Monoclinic ZrV2Se4 from first principles

The starting structure is a calculated one, made by putting other elements into a structure from the Materials Project or the Crystallography Open Database and relaxing it with the learned potential PET-OMat.

Method
r2SCAN: meta-GGA DFT (VASP), gave the structure
HSE06: hybrid DFT (VASP), at the r2SCAN geometry
PBEsol: plane-wave DFT (VASP), relaxed for itself

Computing times, on virtual CPUs of a shared Intel Xeon server
Method | k-points | One run
r2SCAN (VASP) | 10×6×10 | not given
r2SCAN (GPAW) | 10×6×10 | 15 min on 8 CPUs
PBEsol (VASP) | 10×6×10 | not given
HSE06 (VASP) | 6×4×6 | not given
PBEsol+DMFT (w2dynamics) | 10×6×10 | not given
One run is the wall time to compute the 7-atom cell from scratch, at fixed geometry with those k-points, plus any analysis of its bands, orbitals and charges, which differs between methods. DMFT's k-points and times are for primitive cells, which can have fewer atoms, and one run covers its bands and all the iterations of its loop.

Bulk ZrV2Se4 was computed with one antiparallel order, which can lower its symmetry. At its relaxed geometry under PBEsol, the parallel order ends about 35 meV per magnetic atom higher, and no other order was tried. That test may not hold for r2SCAN, which finds much larger moments.

Structure
data_ZrV2Se4
_symmetry_space_group_name_H-M 'Cm'
_symmetry_Int_Tables_number 8
_cell_length_a 13.641
_cell_length_b 3.772
_cell_length_c 6.488
_cell_angle_alpha 90
_cell_angle_beta 117.01
_cell_angle_gamma 90
loop_
_atom_site_label
_atom_site_fract_x
_atom_site_fract_y
_atom_site_fract_z
V1 0.2549 0 0.2848
V2 0.5109 0 0.5749
Se1 0.1391 0 0.8325
Se2 0.3657 0 0.7303
Se3 0.6245 0 0.3221
Se4 0.8875 0 0.2715
Zr1 0.9982 0 0.0008

Properties
Method | Band gap (eV) | Formation energy (eV/atom) | Spin moment per atom (μB) | Volume per atom (Å³)
r2SCAN | 0.18 | −1.272 | 0.00 | 21.24
HSE06 | 0.72 | n/a | 0.00 | n/a
PBEsol | 0.00 | −0.948 | 0.07 | 19.24

OFR2 in the program VASP has no result, as it failed a test of convergence. Dynamical mean-field theory (PBEsol+DMFT in w2dynamics; U = 4.9 eV and J = 0.64 eV on V d; a static U of 3 eV on Se p) describes the paramagnet at 600 K. Such results depend on U and J, and a gap is typically 0.6 eV off. The paramagnet is an insulator, whose states are 75% V d just below the gap and 46% just above. It has a gap of about 0.6 eV and unscreened d moments of up to 2.9 μB.

Stability
At 0 K, the machine-learned potential MACE-MPA-0 finds no imaginary vibration in a supercell of 28 atoms.